Relaxed structures: Rb2I2BrCl

Shear strain was applied to Rb2I2BrCl between [001] and [010]. The strain is the decrease of the right angle between them, in hundredths of a radian. Indices refer to the conventional cell of the ordered crystal (Cm). Only the atoms relaxed in the strained cells.

Rb2I2BrCl (Cm), relaxed in r2SCAN (our DFT code):
{"group": "Cm", "cell": {"a": 23.297, "b": 4.759, "c": 4.738, "beta": 90.98}, "sites": [["Br", "2a", 0.188, 0.5, 0.7554], ["Cl", "2a", 0.3126, 0, 0.2512], ["I", "2a", 0.0551, 0.5, 0.5792], ["I", "2a", 0.4409, 0, 0.3994], ["Rb", "2a", 0.169, 0, 0.2495], ["Rb", "2a", 0.3343, 0.5, 0.7652]]}

Rb2I2BrCl (Cm), relaxed in LDA (CP2K):
{"group": "Cm", "cell": {"a": 22.642, "b": 4.565, "c": 4.53, "beta": 93.81}, "sites": [["Br", "2a", 0.1932, 0.5, 0.7477], ["Cl", "2a", 0.3086, 0, 0.2588], ["I", "2a", 0.0586, 0.5, 0.582], ["I", "2a", 0.4372, 0, 0.3982], ["Rb", "2a", 0.1638, 0, 0.2315], ["Rb", "2a", 0.3386, 0.5, 0.7818]]}

Rb2I2BrCl (Cm), +1.12% shear strain between [001] and [010], relaxed in r2SCAN (our DFT code) (doubtful: two programs disagree under PBEsol):
6
Lattice="-4.7386 -0.0265 0.0073 0.0267 4.7593 0 -0.2229 -2.3809 -11.6445" pbc="T T T"
Br -1.334 1.19 -10.2
Rb -3.736 -1.204 -9.754
I -2.114 1.179 -7.102
I -2.92 1.174 -4.443
Rb -1.13 3.557 -1.962
Cl -3.57 1.16 -1.453

Rb2I2BrCl (Cm), +1.12% shear strain between [001] and [010], relaxed in PBEsol (our DFT code) (doubtful: two programs disagree under PBEsol):
6
Lattice="-4.6902 -0.0263 -0.0029 0.0264 4.711 0 -0.2454 -2.3568 -11.4192" pbc="T T T"
Br -1.335 1.174 -10.007
Rb -3.717 -1.196 -9.536
I -2.098 1.166 -6.996
I -2.904 1.164 -4.334
Rb -1.124 3.524 -1.959
Cl -3.55 1.151 -1.434

Rb2I2BrCl (Cm), +1.12% shear strain between [001] and [010], relaxed in LDA (CP2K):
6
Lattice="-4.5289 -0.0255 -0.0844 0.0255 4.5697 0.0005 -0.4377 -2.286 -11.2907" pbc="T T T"
Br -1.507 1.15 -10.024
Rb -3.828 -1.15 -9.413
I -2.144 1.134 -7
I -2.884 1.124 -4.282
Rb -1.052 3.409 -2.015
Cl -3.407 1.107 -1.389

Rb2I2BrCl (Cm), +2.25% shear strain between [001] and [010], relaxed in r2SCAN (our DFT code) (doubtful: two programs disagree under PBEsol):
6
Lattice="-4.7386 -0.0533 0.0073 0.0536 4.7593 -0.0001 -0.2363 -2.3822 -11.6445" pbc="T T T"
Br -1.328 1.191 -10.2
Rb -3.744 -1.218 -9.752
I -2.108 1.168 -7.102
I -2.913 1.157 -4.443
Rb -1.108 3.544 -1.963
Cl -3.562 1.129 -1.452

Rb2I2BrCl (Cm), +2.25% shear strain between [001] and [010], relaxed in PBEsol (our DFT code) (doubtful: two programs disagree under PBEsol):
6
Lattice="-4.6902 -0.0528 -0.0029 0.053 4.711 0 -0.2587 -2.358 -11.4192" pbc="T T T"
Br -1.333 1.178 -10.009
Rb -3.729 -1.207 -9.534
I -2.093 1.156 -6.996
I -2.896 1.147 -4.334
Rb -1.099 3.51 -1.96
Cl -3.539 1.117 -1.433

Rb2I2BrCl (Cm), +2.25% shear strain between [001] and [010], relaxed in LDA (CP2K):
6
Lattice="-4.5289 -0.0512 -0.0844 0.0512 4.5697 0.001 -0.4506 -2.2873 -11.2909" pbc="T T T"
Br -1.507 1.165 -10.026
Rb -3.841 -1.151 -9.411
I -2.139 1.128 -7.001
I -2.875 1.103 -4.281
Rb -1.027 3.385 -2.016
Cl -3.396 1.065 -1.388

Rb2I2BrCl (Cm), +3.38% shear strain between [001] and [010], relaxed in r2SCAN (our DFT code) (doubtful: two programs disagree under PBEsol):
6
Lattice="-4.7386 -0.0801 0.0073 0.0805 4.7593 -0.0001 -0.2497 -2.3835 -11.6445" pbc="T T T"
Br -1.322 1.191 -10.201
Rb -3.752 -1.232 -9.75
I -2.101 1.157 -7.102
I -2.906 1.141 -4.443
Rb -1.087 3.531 -1.964
Cl -3.556 1.099 -1.452

Rb2I2BrCl (Cm), +3.38% shear strain between [001] and [010], relaxed in PBEsol (our DFT code) (doubtful: two programs disagree under PBEsol):
6
Lattice="-4.6902 -0.0792 -0.0029 0.0796 4.711 0.0001 -0.272 -2.3593 -11.4192" pbc="T T T"
Br -1.327 1.177 -10.01
Rb -3.737 -1.223 -9.532
I -2.086 1.144 -6.997
I -2.889 1.132 -4.333
Rb -1.077 3.499 -1.961
Cl -3.533 1.087 -1.433

Rb2I2BrCl (Cm), +3.38% shear strain between [001] and [010], relaxed in LDA (CP2K):
6
Lattice="-4.5289 -0.0769 -0.0844 0.0769 4.5697 0.0014 -0.4634 -2.2885 -11.2912" pbc="T T T"
Br -1.5 1.174 -10.027
Rb -3.848 -1.158 -9.408
I -2.131 1.119 -7.001
I -2.868 1.084 -4.281
Rb -1.008 3.367 -2.017
Cl -3.39 1.028 -1.388
